Relaxed structures: Nb2S3Se

In Nb2S3Se, every Nb atom was replaced by Mo, Sn or Re. Each began in the structure of Nb2S3Se, and the atoms and the lattice relaxed within its symmetry.

Re2S3Se (P3m1), spin-polarized, unstable to distortion according to a learned potential, relaxed in rev-vdW-DF2 (VASP):
{"group": "P3m1", "cell": {"a": 3.178, "c": 12.366}, "sites": [["Re", "1a", 0, 0, 0.2477], ["Re", "1c", "2/3", "1/3", 0.7602], ["S", "1a", 0, 0, 0.8817], ["S", "1c", "2/3", "1/3", 0.1233], ["S", "1c", "2/3", "1/3", 0.375], ["Se", "1a", 0, 0, 0.6121]]}

Mo2S3Se (P3m1), held on the lattice of Nb2S3Se, relaxed in rev-vdW-DF2 (VASP):
{"group": "P3m1", "cell": {"a": 3.355, "c": 12.35}, "sites": [["Mo", "1a", 0, 0, 0.2474], ["Mo", "1c", "2/3", "1/3", 0.7575], ["S", "1a", 0, 0, 0.8786], ["S", "1c", "2/3", "1/3", 0.1248], ["S", "1c", "2/3", "1/3", 0.3697], ["Se", "1a", 0, 0, 0.622]]}
